Relaxed structures: MgSiO3

In MgSiO3, a fraction x of the Mg atoms was replaced by Zn. Every composition used one cell of 20 atoms with 4 of these sites, and the atoms and the lattice relaxed.

MgSiO3 (C2/c), relaxed in PBEsol (VASP):
{"group": "C2/c", "cell": {"a": 10.088, "b": 8.729, "c": 5.321, "beta": 112.47}, "sites": [["Mg", "4e", 0, 0.097, 0.75], ["Mg", "4e", 0, 0.2629, 0.25], ["O", "8f", 0.1173, 0.0928, 0.1643], ["O", "8f", 0.1219, 0.2512, 0.6576], ["O", "8f", 0.1507, 0.4693, 0.3797], ["Si", "8f", 0.2084, 0.4094, 0.703]]}

Mg3ZnSi4O12 (C2), relaxed in PBEsol (VASP):
{"group": "C2", "cell": {"a": 10.075, "b": 8.822, "c": 5.335, "beta": 112.66}, "sites": [["Mg", "2a", 0, 0.9003, 0], ["Mg", "2b", 0, 0.0967, 0.5], ["Mg", "2b", 0, 0.7399, 0.5], ["O", "4c", 0.1179, 0.0873, 0.9101], ["O", "4c", 0.1186, 0.9067, 0.4127], ["O", "4c", 0.1202, 0.2526, 0.4012], ["O", "4c", 0.1235, 0.7499, 0.9044], ["O", "4c", 0.1496, 0.5277, 0.635], ["O", "4c", 0.1497, 0.4788, 0.1388], ["Si", "4c", 0.2063, 0.4114, 0.4526], ["Si", "4c", 0.2069, 0.5909, 0.9544], ["Zn", "2a", 0, 0.2524, 0]]}

MgZnSi2O6 (C2/c), relaxed in PBEsol (VASP):
{"group": "C2/c", "cell": {"a": 9.684, "b": 9.123, "c": 5.302, "beta": 110.71}, "sites": [["Mg", "4e", 0, 0.1005, 0.75], ["O", "8f", 0.1192, 0.257, 0.6257], ["O", "8f", 0.123, 0.0817, 0.1493], ["O", "8f", 0.1407, 0.4717, 0.9724], ["Si", "8f", 0.1959, 0.4149, 0.7298], ["Zn", "4e", 0, 0.2364, 0.25]]}

MgZn3Si4O12 (C2), relaxed in PBEsol (VASP):
{"group": "C2", "cell": {"a": 9.731, "b": 9.163, "c": 5.308, "beta": 111.1}, "sites": [["Mg", "2b", 0, 0.1022, 0.5], ["O", "4c", 0.1191, 0.7414, 0.8727], ["O", "4c", 0.1198, 0.2577, 0.3768], ["O", "4c", 0.1224, 0.9192, 0.3992], ["O", "4c", 0.1239, 0.0853, 0.8957], ["O", "4c", 0.141, 0.5276, 0.2225], ["O", "4c", 0.142, 0.4715, 0.7233], ["Si", "4c", 0.1959, 0.5844, 0.9809], ["Si", "4c", 0.1961, 0.4149, 0.4809], ["Zn", "2a", 0, 0.234, 0], ["Zn", "2a", 0, 0.8953, 0], ["Zn", "2b", 0, 0.7646, 0.5]]}
